Orthorhombic LiCuFeO2 from first principles

The starting structure is that of LiCu2O2 (Pnma), with the Cu on one of its sites replaced by Fe.

VASP relaxed the atoms and the lattice in PBE+U, with PBE PAW potentials (Li_sv, O, Fe_pv, Cu), a 520 eV cutoff, Gaussian smearing of 0.05 eV, U = 5.3 eV on Fe d and 4×8×2 k-points along the computed cell's own vectors. r2SCAN was run once at that geometry, with no U, from the same starting spins. The spins are collinear and spin–orbit coupling is left out, so no moment has an orbital part. An atom's moment is the part within a sphere round it, so the atoms' moments needn't add up to the cell's. In a test, such moments on V to Ni lay typically 0.2 to 0.4 μB from measured ordered moments. In a test, a search of spin orders like the one below ended with antiparallel spins for three in four known antiferromagnets, and with parallel ones for seven in eight ferromagnets.

Computing times, on virtual CPUs of a shared Intel Xeon server
Method | k-points | Work | Runs | Total CPU time
PBE+U (VASP) | 4×8×2 | 1 cell of 20 atoms, relaxed | 11 | 28 h
r2SCAN (VASP) | 4×8×2 | 1 cell of 20 atoms, fixed geometry | 1 | 7 h
A total includes any relaxation, mostly from another method's geometry, and further runs for band edges, spin states, other properties or references, whose cells and meshes can differ.

The PBE+U formation energy is against the pure elements, each relaxed by the same method but with no U on Fe. It includes the fitted corrections of Wang et al. (2021) that the Materials Project uses: −0.687 eV for each O and −2.256 eV for each Fe. In a test on known compounds, such values lay typically 0.05 eV per atom from measured enthalpies, and over 0.18 in one case of ten. It doesn't show whether the crystal is stable against other compounds.

Property | Method and value
Net spin moment of the 20-atom cell | PBE+U gives 0.00 μB, r2SCAN gives 0.00 μB
Formation energy | PBE+U gives −1.428 eV/atom
Volume | PBE+U gives 10.94 Å³ per atom

In PBE+U the state given has antiparallel spins that cancel, and a gap at the computed k-points. Its spins started with sizes of 5 μB on Fe. The crystal was first relaxed from a start with parallel spins, and two other patterns of signs were then tried at that geometry. The lower lay 2 meV per atom of Fe below the first state, so it was relaxed in its turn and is the one given. The first had parallel spins, with a net moment of 16.00 μB for this cell. So small a difference leaves the true order open. The relaxation kept the symmetry of the atoms and their starting spins. Any distortions of under 0.02 Å were then averaged out.

The crystal is orthorhombic (Pnma). Its 20-atom cell in extended XYZ format, in Å:
20
Lattice="5.961 0 0 0 3.0521 0 0 0 12.0238" pbc="T T T"
Li 5.246 2.289 5.104
Li 0.715 0.763 6.92
Li 2.266 2.289 0.908
Li 3.695 0.763 11.116
O 2.292 2.289 7.138
O 0.689 0.763 1.127
O 5.272 2.289 10.897
O 3.721 0.763 1.16
O 2.24 2.289 10.863
O 0.74 0.763 4.851
O 3.669 0.763 4.885
O 5.221 2.289 7.172
Fe 3.782 0.763 7.066
Fe 0.802 0.763 10.97
Fe 5.159 2.289 1.054
Fe 2.179 2.289 4.958
Cu 3.702 0.763 3.022
Cu 2.259 2.289 9.001
Cu 0.722 0.763 2.989
Cu 5.239 2.289 9.034

Spin moments in μB, in the same order of atoms:
PBE+U: 0.00 0.00 0.00 0.00 0.03 0.03 −0.03 0.06 −0.06 −0.06 −0.03 0.06 3.68 −3.68 3.68 −3.68 0.01 −0.01 −0.01 0.01
r2SCAN: 0.00 0.00 0.00 0.00 0.07 0.07 −0.07 0.15 −0.15 −0.15 −0.07 0.15 3.61 −3.61 3.61 −3.61 0.04 −0.04 −0.04 0.04